Relaxed structures from a DFT study of interstitial Ti in HfZrO4 (Cmmm)

They can include metastable forms and reference structures, such as a clean host or a free molecule. Learned potentials proposed many of the starting structures, and made any amorphous part.

A periodic cell (Hf12O48TiZr12, charge +4), relaxed in r2SCAN:
73
Lattice="6.855 -6.8707 0 -6.855 -6.8707 0 0 0 -9.7154" pbc="T T T"
Hf -3.489 -10.241 -9.669
Hf -6.783 -6.917 -9.667
O -2.088 -6.806 -9.688
Hf -0.084 -6.714 -9.664
Hf -3.337 -3.567 -9.664
O -1.333 -3.475 -9.688
O -1.385 -10.304 -9.613
O 4.824 -6.847 -9.605
O 0.09 -12.353 -8.15
Zr 0.053 -10.229 -8.085
O 3.422 -9.016 -8.131
O 0.011 -8.137 -8.132
Zr -3.456 -6.911 -8.067
Zr 3.377 -6.923 -8.086
O 0.084 -5.504 -8.077
O -3.504 -4.776 -8.08
O 3.346 -4.799 -8.146
Zr 0.031 -3.37 -8.068
O -3.424 -9.002 -8.048
O 0.006 -1.278 -8.043
Hf -0.012 -13.614 -6.48
O -1.291 -10.306 -6.483
O 1.362 -10.228 -6.477
O -4.792 -6.859 -6.478
Hf -0.015 -6.864 -6.479
O 2.071 -6.925 -6.477
O -2.086 -6.844 -6.479
O 4.725 -6.848 -6.481
Hf 3.437 -3.533 -6.48
Hf -3.409 -3.416 -6.479
O -1.336 -3.438 -6.479
O 1.371 -3.418 -6.479
Zr 0.037 -10.228 -4.883
O -3.42 -9.004 -4.909
Zr -3.458 -6.915 -4.891
Zr 3.392 -6.922 -4.88
O 0.082 -5.504 -4.881
O -3.501 -4.778 -4.88
Zr 0.033 -3.369 -4.89
O 0.005 -1.278 -4.913
O 0.084 -12.352 -4.808
O 3.426 -9.017 -4.824
O 0.006 -8.136 -4.824
O 3.348 -4.8 -4.811
O -1.384 -10.303 -3.341
Hf -3.488 -10.244 -3.287
Hf -6.784 -6.915 -3.291
O -2.09 -6.802 -3.268
O 4.822 -6.847 -3.346
Hf -0.091 -6.709 -3.293
Hf -3.331 -3.573 -3.296
O -1.33 -3.477 -3.269
O -4.753 -6.909 -3.22
O 1.333 -3.367 -3.222
O 1.359 -10.009 -2.985
O 2.079 -7.143 -2.988
O -0.112 -12.461 -1.621
Zr -0.383 -10.498 -1.619
O -3.35 -8.979 -1.621
O 3.562 -8.97 -1.62
Ti 1.721 -8.572 -1.639
O -0.122 -8.168 -1.62
Zr -3.404 -6.893 -1.62
Zr 3.838 -6.664 -1.616
O 0.014 -5.509 -1.62
O -3.434 -4.768 -1.621
O 3.54 -4.699 -1.621
Zr -0.013 -3.388 -1.62
O -0.08 -1.303 -1.621
O 1.355 -10.01 -0.256
O 2.084 -7.135 -0.252
O -4.752 -6.91 -0.022
O 1.332 -3.366 -0.02

A periodic cell (Hf12O48TiZr12, charge +2), relaxed in r2SCAN:
73
Lattice="6.855 -6.8707 0 -6.855 -6.8707 0 0 0 -9.7154" pbc="T T T"
Hf 0.006 -13.73 -9.706
O -2.133 -6.82 -9.702
Hf -0.113 -6.731 -9.684
Hf -3.347 -3.588 -9.685
O -1.327 -3.501 -9.702
Hf 3.39 -3.461 -9.705
O -1.385 -10.351 -9.632
O 4.781 -6.838 -9.634
O 0.067 -12.37 -8.125
Zr 0.044 -10.25 -8.104
O -3.435 -9.031 -8.087
O 3.445 -9.037 -8.138
O -0.048 -8.154 -8.138
Zr -3.49 -6.943 -8.084
Zr 3.354 -6.941 -8.105
O 0.026 -5.513 -8.079
O -3.486 -4.806 -8.08
O 3.329 -4.821 -8.123
Zr 0.031 -3.376 -8.085
O -0.027 -1.288 -8.088
Hf -0.05 -13.673 -6.489
O -1.308 -10.317 -6.491
O 1.364 -10.234 -6.489
O 2.033 -6.958 -6.49
O -4.823 -6.905 -6.489
O -2.119 -6.887 -6.49
Hf -0.05 -6.879 -6.49
O 4.703 -6.874 -6.489
Hf 3.447 -3.516 -6.489
Hf -3.408 -3.442 -6.489
O -1.338 -3.433 -6.489
O 1.363 -3.413 -6.489
O 0.064 -12.37 -4.854
Zr 0.041 -10.25 -4.876
O -3.434 -9.031 -4.89
Zr -3.49 -6.943 -4.894
Zr 3.351 -6.941 -4.873
O 0.028 -5.513 -4.9
O -3.485 -4.807 -4.899
O 3.327 -4.821 -4.854
Zr 0.032 -3.377 -4.893
O -0.025 -1.288 -4.891
O 3.444 -9.037 -4.841
O -0.049 -8.154 -4.841
Hf 0.006 -13.73 -3.273
O -1.385 -10.353 -3.346
O -2.133 -6.819 -3.277
O 4.78 -6.84 -3.346
Hf -0.113 -6.731 -3.295
Hf -3.347 -3.588 -3.295
O -1.326 -3.5 -3.277
Hf 3.39 -3.461 -3.273
O -4.792 -6.927 -3.238
O 1.333 -3.392 -3.237
O 1.386 -10.08 -3.106
O 2.009 -7.108 -3.105
O -0.052 -12.423 -1.632
Zr -0.264 -10.36 -1.632
O 3.623 -9.055 -1.632
O -3.369 -9.023 -1.631
Ti 1.699 -8.597 -1.634
O -0.225 -8.136 -1.633
Zr -3.451 -6.936 -1.631
Zr 3.658 -6.832 -1.632
O 0.007 -5.504 -1.632
O -3.465 -4.816 -1.632
O 3.446 -4.768 -1.631
Zr -0.008 -3.384 -1.631
O -0.089 -1.297 -1.632
O 1.386 -10.081 -0.159
O 2.01 -7.112 -0.16
O -4.792 -6.928 -0.025
O 1.333 -3.392 -0.025

A periodic cell (Hf12O48TiZr12, charge +2, atomic moments summing to 1.7 μB), relaxed in r2SCAN:
73
Lattice="6.855 -6.8707 0 -6.855 -6.8707 0 0 0 -9.7154" pbc="T T T"
Hf -6.804 -6.897 -9.695
O -2.105 -6.799 -9.685
Hf -0.07 -6.79 -9.7
Hf -3.362 -3.514 -9.701
O -1.327 -3.506 -9.685
Hf 3.372 -3.407 -9.695
O -1.394 -10.347 -9.617
O 4.816 -6.828 -9.618
O 0.088 -12.383 -8.133
Zr 0.06 -10.266 -8.104
O -3.432 -9 -8.082
O 3.432 -9.007 -8.128
O -0.009 -8.167 -8.127
Zr -3.471 -6.895 -8.085
Zr 3.364 -6.909 -8.105
O 0.06 -5.533 -8.095
O -3.493 -4.771 -8.095
O 3.337 -4.791 -8.132
Zr 0.039 -3.408 -8.086
O -0.002 -1.304 -8.082
Hf -0.035 -13.679 -6.49
O -1.299 -10.322 -6.49
O 1.371 -10.248 -6.489
O -4.805 -6.88 -6.489
O -2.1 -6.854 -6.49
Hf -0.031 -6.871 -6.488
O 2.053 -6.926 -6.49
O 4.721 -6.853 -6.49
Hf 3.458 -3.495 -6.49
Hf -3.401 -3.433 -6.489
O -1.332 -3.449 -6.489
O 1.373 -3.424 -6.489
Zr 0.059 -10.266 -4.876
O -3.43 -9 -4.897
O 3.432 -9.006 -4.851
O -0.009 -8.168 -4.85
Zr -3.47 -6.896 -4.894
Zr 3.363 -6.908 -4.876
O 0.061 -5.532 -4.883
O -3.492 -4.771 -4.883
Zr 0.039 -3.408 -4.892
O -0.001 -1.303 -4.898
O 0.085 -12.384 -4.847
O 3.335 -4.79 -4.847
O -1.393 -10.346 -3.362
O 4.817 -6.827 -3.362
Hf -6.804 -6.897 -3.284
O -2.104 -6.798 -3.294
Hf -0.07 -6.79 -3.277
Hf -3.362 -3.513 -3.278
O -1.327 -3.505 -3.293
Hf 3.372 -3.407 -3.284
O -4.761 -6.914 -3.223
O 1.33 -3.39 -3.222
O 1.336 -10.105 -3.07
O 2.087 -7.07 -3.071
O -0.094 -12.444 -1.632
Zr -0.346 -10.418 -1.631
O -3.349 -8.993 -1.631
O 3.7 -9.011 -1.631
Ti 1.711 -8.588 -1.631
O -0.277 -8.163 -1.631
Zr -3.384 -6.89 -1.631
Zr 3.769 -6.756 -1.633
O 0.016 -5.527 -1.631
O -3.448 -4.776 -1.632
O 3.517 -4.73 -1.632
Zr -0.048 -3.413 -1.632
O -0.083 -1.311 -1.632
O 1.336 -10.105 -0.192
O 2.087 -7.069 -0.193
O -4.762 -6.913 -0.041
O 1.33 -3.39 -0.041

A periodic cell (Hf12O48TiZr12), relaxed in r2SCAN:
73
Lattice="6.855 -6.8707 0 -6.855 -6.8707 0 0 0 -9.7154" pbc="T T T"
Hf -3.417 -10.285 -9.698
O 1.348 -10.314 -9.694
Hf 3.412 -10.267 -9.701
O -1.347 -10.242 -9.694
O -4.775 -6.874 -9.682
Hf 0.013 -6.905 -9.702
O 2.076 -6.855 -9.695
O 4.771 -6.936 -9.694
O 1.343 -3.432 -9.683
Hf -0.015 -0.017 -9.696
O -0.029 -12.43 -8.087
Zr -0.023 -10.323 -8.087
O -3.44 -8.963 -8.087
O 3.391 -8.969 -8.085
O 0.031 -8.206 -8.087
Zr -3.402 -6.859 -8.087
Zr 3.445 -6.852 -8.085
O -0.046 -5.573 -8.086
O -3.385 -4.73 -8.086
O 3.451 -4.744 -8.086
Zr -0.03 -3.445 -8.084
O 0.008 -1.34 -8.086
Hf -3.419 -10.287 -6.476
O 1.347 -10.32 -6.478
Hf 3.409 -10.27 -6.472
O -1.349 -10.239 -6.48
O -4.775 -6.87 -6.489
Hf 0.012 -6.906 -6.472
O 2.076 -6.86 -6.478
O 4.771 -6.932 -6.48
O 1.343 -3.43 -6.49
Hf -0.014 -0.018 -6.476
O -2.067 -6.973 -6.45
O -1.365 -3.333 -6.449
O -0.061 -5.482 -4.962
O -3.367 -4.821 -4.96
O -0.078 -12.439 -4.892
Zr -3.46 -6.931 -4.865
O 3.498 -4.736 -4.89
Zr 0.028 -3.373 -4.866
Zr 0.011 -10.326 -4.848
O -3.468 -8.999 -4.821
Zr 3.409 -6.853 -4.845
O 0.036 -1.305 -4.821
O 3.255 -9.039 -4.695
O 0.172 -8.135 -4.696
Hf -0.027 -13.671 -3.229
O 1.361 -10.689 -3.234
O -1.335 -10.261 -3.229
Ti 1.711 -8.588 -3.228
O 4.758 -6.913 -3.228
O -4.784 -6.804 -3.229
O -2.117 -6.797 -3.228
Hf -0.069 -6.555 -3.229
O 2.062 -6.487 -3.228
Hf -3.362 -3.747 -3.228
O -1.315 -3.506 -3.228
O 1.352 -3.499 -3.229
Hf 3.45 -3.503 -3.232
O 3.251 -9.039 -1.758
O 0.17 -8.134 -1.76
O -0.073 -12.44 -1.568
Zr 0.018 -10.324 -1.615
O -3.468 -8.999 -1.637
Zr -3.463 -6.93 -1.593
Zr 3.41 -6.847 -1.611
O 3.499 -4.734 -1.567
Zr 0.031 -3.372 -1.593
O 0.037 -1.303 -1.637
O -0.063 -5.481 -1.496
O -3.373 -4.822 -1.495
O -2.068 -6.971 -0.008
O -1.363 -3.331 -0.007

A periodic cell (Hf12O48TiZr12, atomic moments summing to 1.7 μB), relaxed in r2SCAN:
73
Lattice="6.855 -6.8707 0 -6.855 -6.8707 0 0 0 -9.7154" pbc="T T T"
Hf -3.424 -10.294 -9.697
O 1.342 -10.306 -9.706
Hf 3.407 -10.276 -9.703
O -1.354 -10.246 -9.694
O -4.772 -6.878 -9.684
Hf 0.017 -6.897 -9.703
O 2.08 -6.865 -9.707
O 4.777 -6.93 -9.694
O 1.339 -3.429 -9.685
Hf -0.009 -0.01 -9.695
O -0.021 -12.421 -8.087
Zr -0.004 -10.313 -8.085
O -3.446 -8.973 -8.088
O 3.393 -8.974 -8.085
O 0.03 -8.2 -8.087
Zr -3.398 -6.865 -8.087
Zr 3.427 -6.861 -8.088
O -0.034 -5.564 -8.086
O 3.444 -4.753 -8.086
O -3.398 -4.74 -8.086
Zr -0.034 -3.439 -8.084
O 0.014 -1.331 -8.086
Hf -3.423 -10.293 -6.478
O 1.343 -10.309 -6.466
Hf 3.406 -10.278 -6.469
O -1.354 -10.244 -6.479
O -2.067 -6.974 -6.454
O -4.772 -6.875 -6.488
Hf 0.016 -6.898 -6.469
O 2.081 -6.869 -6.468
O 4.777 -6.927 -6.48
O 1.34 -3.426 -6.489
O -1.365 -3.331 -6.453
Hf -0.007 -0.009 -6.477
O -0.075 -5.478 -4.956
O -3.354 -4.825 -4.954
O -0.054 -12.424 -4.891
Zr -3.455 -6.933 -4.869
O 3.475 -4.75 -4.891
Zr 0.024 -3.37 -4.869
Zr -0.019 -10.312 -4.838
O -3.47 -9.007 -4.822
Zr 3.443 -6.862 -4.84
O 0.037 -1.297 -4.822
O 3.27 -9.037 -4.722
O 0.152 -8.135 -4.723
Hf -0.001 -13.665 -3.229
O 1.392 -10.653 -3.228
O -1.37 -10.305 -3.229
Ti 1.711 -8.588 -3.228
O 4.793 -6.87 -3.23
O -4.773 -6.807 -3.229
O -2.122 -6.818 -3.229
Hf -0.085 -6.568 -3.23
O 2.032 -6.523 -3.23
Hf -3.347 -3.735 -3.227
O -1.31 -3.485 -3.228
O 1.341 -3.497 -3.228
Hf 3.424 -3.509 -3.23
O 3.271 -9.039 -1.734
O 0.153 -8.137 -1.734
O -0.052 -12.424 -1.567
Zr -0.02 -10.313 -1.619
O -3.469 -9.007 -1.636
Zr -3.456 -6.933 -1.589
Zr 3.442 -6.862 -1.62
O 3.477 -4.75 -1.567
Zr 0.024 -3.37 -1.589
O 0.038 -1.296 -1.637
O -0.078 -5.478 -1.502
O -3.357 -4.826 -1.5
O -2.068 -6.973 -0.003
O -1.364 -3.329 -0.003

A periodic cell (Hf12O48TiZr12, charge -2), relaxed in r2SCAN:
73
Lattice="6.855 -6.8707 0 -6.855 -6.8707 0 0 0 -9.7154" pbc="T T T"
O 1.374 -10.329 -9.682
O -1.328 -10.247 -9.71
O 4.784 -6.982 -9.708
O -4.775 -6.901 -9.694
O 2.06 -6.869 -9.681
Hf 6.812 -6.87 -9.714
Hf -3.413 -3.446 -9.708
O 1.367 -3.44 -9.697
O -0.034 -12.422 -8.098
Zr -0.005 -10.306 -8.098
O -3.432 -9.002 -8.098
O 3.426 -9.015 -8.095
O 0.008 -8.195 -8.099
Zr -3.407 -6.908 -8.096
Zr 3.45 -6.89 -8.097
O -0.051 -5.545 -8.095
O -3.37 -4.791 -8.096
O 3.481 -4.773 -8.096
Zr 0.002 -3.425 -8.096
O 0.042 -1.335 -8.096
Hf -3.382 -10.331 -6.474
O 1.374 -10.333 -6.511
O -1.329 -10.244 -6.484
O -2.072 -6.987 -6.465
O 4.784 -6.977 -6.489
O -4.775 -6.893 -6.499
Hf 0.027 -6.883 -6.476
O 2.061 -6.881 -6.51
Hf 6.812 -6.872 -6.479
Hf -3.413 -3.447 -6.484
O 1.368 -3.438 -6.498
O -1.332 -3.339 -6.468
O -0.105 -5.458 -4.966
O -0.008 -12.419 -4.913
Zr -3.462 -6.952 -4.879
O -3.332 -4.851 -4.948
O 3.489 -4.756 -4.901
Zr 0.059 -3.363 -4.874
Zr 0.068 -10.283 -4.846
O 3.266 -9.098 -4.813
O -3.453 -9.024 -4.834
O 0.051 -1.297 -4.83
O 0.136 -8.113 -4.749
Zr 3.377 -6.94 -4.749
Hf -0.003 -13.638 -3.238
O 1.419 -10.658 -3.244
O -1.318 -10.28 -3.24
Ti 1.757 -8.537 -3.235
O -2.133 -6.868 -3.239
O -4.762 -6.814 -3.239
O 4.851 -6.749 -3.239
Hf -0.103 -6.578 -3.239
O 1.952 -6.402 -3.243
Hf -3.332 -3.694 -3.239
Hf 3.482 -3.557 -3.241
O 1.372 -3.473 -3.238
O -1.29 -3.439 -3.239
O 3.261 -9.097 -1.662
O 0.125 -8.112 -1.727
Zr 3.381 -6.937 -1.728
O -0.004 -12.419 -1.566
Zr 0.071 -10.277 -1.639
O -3.448 -9.024 -1.644
Zr -3.461 -6.952 -1.598
O 3.489 -4.757 -1.577
Zr 0.058 -3.362 -1.604
O 0.05 -1.296 -1.649
O -0.106 -5.458 -1.512
O -3.332 -4.85 -1.529
Hf -3.382 -10.331 -0.005
O -2.073 -6.98 -0.01
Hf 0.03 -6.882 -0.001
O -1.332 -3.337 -0.01

A periodic cell (Hf12O48TiZr12, charge -2, atomic moments summing to 1.6 μB), relaxed in r2SCAN:
73
Lattice="6.855 -6.8707 0 -6.855 -6.8707 0 0 0 -9.7154" pbc="T T T"
O -2.107 -6.792 -9.68
O -1.326 -3.51 -9.687
O -1.436 -10.383 -9.594
O 4.86 -6.812 -9.609
O 0.1 -12.42 -8.115
Zr 0.05 -10.305 -8.12
O -3.442 -8.97 -8.093
O 3.461 -8.976 -8.096
O -0.033 -8.198 -8.092
Zr 3.38 -6.861 -8.124
Zr -3.455 -6.848 -8.1
O 0.049 -5.551 -8.096
O 3.32 -4.754 -8.112
O -3.477 -4.747 -8.1
Zr 0.031 -3.454 -8.102
O 0.013 -1.331 -8.094
Hf -3.394 -10.312 -6.488
O -1.337 -10.347 -6.495
O 1.382 -10.286 -6.499
O -4.794 -6.882 -6.492
Hf -0.016 -6.87 -6.49
O 2.052 -6.887 -6.486
Hf 6.825 -6.859 -6.491
O -2.096 -6.832 -6.489
O 4.763 -6.833 -6.488
O -1.333 -3.47 -6.491
Hf -3.412 -3.424 -6.486
O 1.362 -3.421 -6.486
O 0.104 -12.421 -4.866
Zr 0.056 -10.308 -4.853
O -3.447 -8.971 -4.886
O 3.461 -8.976 -4.878
O -0.031 -8.201 -4.889
Zr -3.46 -6.853 -4.877
Zr 3.382 -6.861 -4.859
O 0.052 -5.553 -4.875
O 3.324 -4.753 -4.866
O -3.476 -4.749 -4.883
Zr 0.024 -3.458 -4.88
O 0.008 -1.331 -4.886
O -1.443 -10.363 -3.392
O 4.854 -6.793 -3.366
Hf 3.438 -10.29 -3.252
Hf -6.818 -6.898 -3.26
O -2.107 -6.789 -3.302
O -1.327 -3.509 -3.289
Hf 3.385 -3.405 -3.257
O 2.098 -7.065 -3.174
O -4.756 -6.886 -3.228
Hf -0.018 -6.902 -3.247
O 1.323 -3.404 -3.232
O 1.342 -10.134 -3.135
O -0.012 -12.456 -1.632
Zr -0.271 -10.363 -1.639
O -3.408 -8.958 -1.631
O 3.793 -8.984 -1.635
Ti 1.697 -8.566 -1.632
O -0.416 -8.196 -1.627
Zr -3.355 -6.838 -1.631
Zr 3.668 -6.811 -1.627
O 0.025 -5.56 -1.636
O -3.455 -4.74 -1.628
O 3.414 -4.722 -1.632
Zr -0.065 -3.469 -1.633
O -0.025 -1.342 -1.632
O 1.333 -10.127 -0.119
O 2.093 -7.065 -0.092
Hf 3.441 -10.285 -0.007
Hf -6.813 -6.896 -0.005
O -4.753 -6.89 -0.035
Hf -0.013 -6.897 -0.019
O 1.325 -3.41 -0.034
Hf 3.39 -3.405 -0.003

A periodic cell (Hf12O48TiZr12, charge -1, atomic moments summing to 0.8 μB), relaxed in r2SCAN:
73
Lattice="6.855 -6.8707 0 -6.855 -6.8707 0 0 0 -9.7154" pbc="T T T"
Hf -3.396 -10.3 -9.704
O 1.362 -10.304 -9.682
Hf 3.422 -10.283 -9.703
O -1.341 -10.231 -9.697
O -4.785 -6.88 -9.683
Hf 0.003 -6.89 -9.702
O 2.061 -6.864 -9.683
O 4.765 -6.947 -9.697
Hf 6.82 -6.872 -9.703
O 1.353 -3.427 -9.684
O -0.038 -12.421 -8.087
Zr -0.019 -10.309 -8.088
O -3.443 -8.975 -8.087
O 3.41 -8.982 -8.085
O 0.012 -8.192 -8.088
Zr -3.415 -6.874 -8.087
Zr 3.442 -6.865 -8.085
O -0.054 -5.552 -8.085
O -3.378 -4.751 -8.086
O 3.461 -4.753 -8.086
Zr -0.018 -3.429 -8.085
O 0.012 -1.328 -8.086
Hf -3.397 -10.302 -6.47
O 1.362 -10.309 -6.49
Hf 3.419 -10.284 -6.47
O -1.343 -10.227 -6.477
O -2.082 -6.976 -6.452
O -4.785 -6.876 -6.489
Hf 0.002 -6.892 -6.47
O 2.061 -6.87 -6.491
O 4.765 -6.943 -6.477
Hf 6.82 -6.874 -6.469
O 1.353 -3.424 -6.49
O -1.35 -3.331 -6.453
O -0.078 -5.466 -4.961
O -3.351 -4.838 -4.96
O -0.06 -12.425 -4.896
Zr -3.474 -6.943 -4.866
O 3.48 -4.75 -4.895
Zr 0.042 -3.361 -4.866
Zr 0.042 -10.285 -4.823
O -3.466 -9.01 -4.817
Zr 3.376 -6.894 -4.818
O 0.033 -1.294 -4.818
O 3.287 -9.071 -4.725
O 0.14 -8.105 -4.725
Hf -0.035 -13.64 -3.228
O 1.411 -10.705 -3.233
O -1.347 -10.3 -3.23
Ti 1.712 -8.587 -3.229
O 4.77 -6.875 -3.228
O -4.788 -6.811 -3.229
O -2.135 -6.811 -3.228
Hf -0.093 -6.555 -3.229
O 2.012 -6.47 -3.226
Hf -3.339 -3.748 -3.229
O -1.297 -3.492 -3.229
O 1.356 -3.492 -3.228
Hf 3.459 -3.534 -3.231
O 3.283 -9.07 -1.732
O 0.136 -8.103 -1.732
O -0.055 -12.424 -1.563
Zr 0.048 -10.28 -1.641
O -3.465 -9.009 -1.64
Zr -3.475 -6.943 -1.592
Zr 3.38 -6.889 -1.635
O 3.483 -4.749 -1.562
Zr 0.043 -3.36 -1.592
O 0.034 -1.293 -1.64
O -0.081 -5.465 -1.497
O -3.354 -4.838 -1.496
O -2.083 -6.972 -0.004
O -1.35 -3.328 -0.005

A periodic cell (Hf12O48TiZr12, charge -1, atomic moments summing to 2.4 μB), relaxed in r2SCAN:
73
Lattice="6.855 -6.8707 0 -6.855 -6.8707 0 0 0 -9.7154" pbc="T T T"
Hf -3.414 -10.296 -9.701
O 1.349 -10.279 -9.692
Hf 3.393 -10.275 -9.704
O -1.364 -10.224 -9.696
O 4.786 -6.952 -9.698
O -4.768 -6.888 -9.681
Hf 0.029 -6.9 -9.703
O 2.073 -6.887 -9.692
Hf 6.834 -6.878 -9.7
O 1.336 -3.42 -9.68
O -0.024 -12.42 -8.087
Zr -0.014 -10.313 -8.086
O -3.456 -8.973 -8.087
O 3.411 -8.98 -8.086
O 0.012 -8.195 -8.087
Zr -3.392 -6.871 -8.086
Zr 3.437 -6.861 -8.087
O -0.039 -5.559 -8.086
O 3.447 -4.754 -8.086
O -3.393 -4.745 -8.086
Zr -0.04 -3.432 -8.085
O 0.024 -1.331 -8.087
Hf -3.411 -10.296 -6.473
O 1.35 -10.287 -6.482
Hf 3.394 -10.273 -6.469
O -1.363 -10.222 -6.476
O -2.066 -6.984 -6.452
O 4.787 -6.95 -6.478
O -4.769 -6.884 -6.492
Hf 0.03 -6.9 -6.469
O 2.074 -6.896 -6.482
Hf 6.837 -6.879 -6.473
O 1.337 -3.416 -6.492
O -1.366 -3.321 -6.452
O -0.088 -5.467 -4.968
O -3.341 -4.835 -4.967
O -0.015 -12.419 -4.907
Zr -3.457 -6.941 -4.872
O 3.436 -4.756 -4.908
Zr 0.027 -3.363 -4.872
Zr -0.007 -10.294 -4.796
O -3.479 -9.011 -4.811
Zr 3.433 -6.88 -4.797
O 0.044 -1.292 -4.811
O 3.276 -9.057 -4.707
O 0.146 -8.116 -4.707
Hf 0.008 -13.633 -3.228
O 1.442 -10.682 -3.223
O -1.417 -10.403 -3.233
Ti 1.711 -8.587 -3.228
O -4.759 -6.797 -3.228
O -2.129 -6.81 -3.23
O 4.84 -6.771 -3.225
Hf -0.094 -6.547 -3.23
O 1.982 -6.493 -3.235
Hf -3.338 -3.757 -3.228
O -1.303 -3.494 -3.228
O 1.327 -3.506 -3.229
Hf 3.415 -3.541 -3.23
Zr -0.01 -10.295 -1.661
O 3.278 -9.059 -1.749
O 0.147 -8.116 -1.75
Zr 3.43 -6.88 -1.662
O -0.014 -12.419 -1.551
O -3.476 -9.012 -1.647
Zr -3.458 -6.941 -1.586
O 3.438 -4.755 -1.551
Zr 0.025 -3.362 -1.586
O 0.047 -1.292 -1.647
O -0.091 -5.468 -1.49
O -3.344 -4.837 -1.489
O -2.066 -6.982 -0.004
O -1.365 -3.32 -0.005

A periodic cell (Hf12O48TiZr12, charge +1, atomic moments summing to 0.9 μB), relaxed in r2SCAN:
73
Lattice="6.855 -6.8707 0 -6.855 -6.8707 0 0 0 -9.7154" pbc="T T T"
Hf -6.836 -6.873 -9.711
O -2.126 -6.806 -9.69
Hf -0.08 -6.799 -9.703
Hf -3.381 -3.521 -9.705
O -1.334 -3.518 -9.69
Hf 3.377 -3.447 -9.711
O -1.405 -10.358 -9.615
O 4.801 -6.828 -9.616
O 0.077 -12.391 -8.12
Zr 0.046 -10.278 -8.109
O -3.443 -9.013 -8.09
O 3.434 -9.015 -8.125
O -0.037 -8.175 -8.125
Zr -3.486 -6.911 -8.091
Zr 3.353 -6.914 -8.111
O 0.029 -5.535 -8.089
O -3.489 -4.786 -8.088
O 3.321 -4.8 -8.12
Zr 0.026 -3.408 -8.094
O -0.019 -1.307 -8.091
O -1.317 -10.331 -6.491
O 1.362 -10.252 -6.488
O -4.817 -6.897 -6.489
O -2.118 -6.874 -6.49
Hf -0.048 -6.876 -6.488
O 2.034 -6.939 -6.491
O 4.712 -6.861 -6.489
Hf 6.806 -6.832 -6.49
Hf 3.445 -3.488 -6.489
Hf -3.41 -3.444 -6.49
O -1.34 -3.446 -6.489
O 1.358 -3.422 -6.49
O 0.074 -12.391 -4.859
Zr 0.043 -10.277 -4.869
O -3.441 -9.012 -4.888
O 3.432 -9.015 -4.854
O -0.038 -8.176 -4.854
Zr -3.484 -6.911 -4.886
Zr 3.35 -6.913 -4.869
O 0.031 -5.534 -4.889
O -3.489 -4.785 -4.889
O 3.318 -4.8 -4.859
Zr 0.028 -3.409 -4.886
O -0.017 -1.307 -4.889
O -1.406 -10.362 -3.363
O 4.8 -6.833 -3.365
Hf -6.836 -6.873 -3.269
O -2.125 -6.803 -3.289
Hf -0.078 -6.8 -3.274
Hf -3.38 -3.52 -3.275
O -1.333 -3.514 -3.289
Hf 3.377 -3.447 -3.268
O -4.782 -6.922 -3.229
O 1.322 -3.398 -3.227
O 1.345 -10.116 -3.108
O 2.051 -7.072 -3.109
O -0.064 -12.437 -1.632
Zr -0.298 -10.354 -1.631
O -3.37 -9.007 -1.632
O 3.713 -9.038 -1.63
Ti 1.697 -8.596 -1.63
O -0.318 -8.153 -1.632
Zr -3.412 -6.904 -1.632
Zr 3.693 -6.837 -1.633
O 0.015 -5.529 -1.631
O -3.475 -4.791 -1.633
O 3.459 -4.754 -1.632
Zr -0.048 -3.416 -1.632
O -0.09 -1.313 -1.632
O 1.344 -10.12 -0.154
O 2.05 -7.074 -0.155
O -4.782 -6.922 -0.035
O 1.322 -3.397 -0.035

A periodic cell (Hf12O48TiZr12, charge +3, atomic moments summing to 0.9 μB), relaxed in r2SCAN:
73
Lattice="6.855 -6.8707 0 -6.855 -6.8707 0 0 0 -9.7154" pbc="T T T"
Hf -6.809 -6.882 -9.681
O -2.101 -6.805 -9.688
Hf -0.087 -6.718 -9.671
Hf -3.334 -3.562 -9.671
O -1.32 -3.477 -9.688
Hf 3.389 -3.399 -9.682
O -1.372 -10.317 -9.618
O 4.808 -6.835 -9.617
O 0.085 -12.355 -8.131
Zr 0.064 -10.234 -8.091
O -3.419 -9.005 -8.062
O 3.442 -9.013 -8.128
O -0.007 -8.139 -8.129
Zr -3.465 -6.913 -8.073
Zr 3.371 -6.918 -8.09
O 0.064 -5.501 -8.073
O -3.485 -4.78 -8.073
O 3.352 -4.797 -8.13
Zr 0.044 -3.368 -8.073
O -0.003 -1.275 -8.062
Hf -0.026 -13.636 -6.479
O -1.285 -10.301 -6.48
O 1.377 -10.223 -6.478
O -4.8 -6.872 -6.478
O -2.097 -6.854 -6.479
Hf -0.027 -6.864 -6.479
O 2.057 -6.929 -6.479
O 4.72 -6.851 -6.479
Hf 3.459 -3.515 -6.479
Hf -3.394 -3.417 -6.479
O -1.324 -3.427 -6.479
O 1.38 -3.408 -6.479
Zr 0.057 -10.233 -4.872
O -3.417 -9.006 -4.895
Zr -3.466 -6.914 -4.885
Zr 3.375 -6.918 -4.87
O 0.064 -5.501 -4.885
O -3.483 -4.781 -4.886
Zr 0.045 -3.368 -4.885
O -0.002 -1.275 -4.895
O 0.082 -12.354 -4.827
O 3.443 -9.013 -4.829
O -0.009 -8.138 -4.829
O 3.351 -4.797 -4.827
O -1.372 -10.315 -3.338
Hf -6.809 -6.882 -3.276
O -2.101 -6.803 -3.269
O 4.807 -6.835 -3.34
Hf -0.088 -6.716 -3.288
Hf -3.332 -3.565 -3.288
O -1.319 -3.477 -3.269
Hf 3.389 -3.4 -3.276
O -4.765 -6.907 -3.222
O 1.345 -3.372 -3.222
O 1.378 -10.045 -3.041
O 2.058 -7.107 -3.041
O -0.08 -12.431 -1.621
Zr -0.318 -10.428 -1.621
O -3.351 -8.987 -1.621
O 3.601 -9.007 -1.621
Ti 1.718 -8.575 -1.627
O -0.165 -8.143 -1.62
Zr -3.415 -6.899 -1.621
Zr 3.756 -6.724 -1.62
O 0.017 -5.498 -1.621
O -3.437 -4.782 -1.621
O 3.512 -4.721 -1.621
Zr -0.005 -3.381 -1.621
O -0.071 -1.294 -1.621
O 1.376 -10.048 -0.201
O 2.061 -7.104 -0.2
O -4.765 -6.908 -0.021
O 1.345 -3.372 -0.02
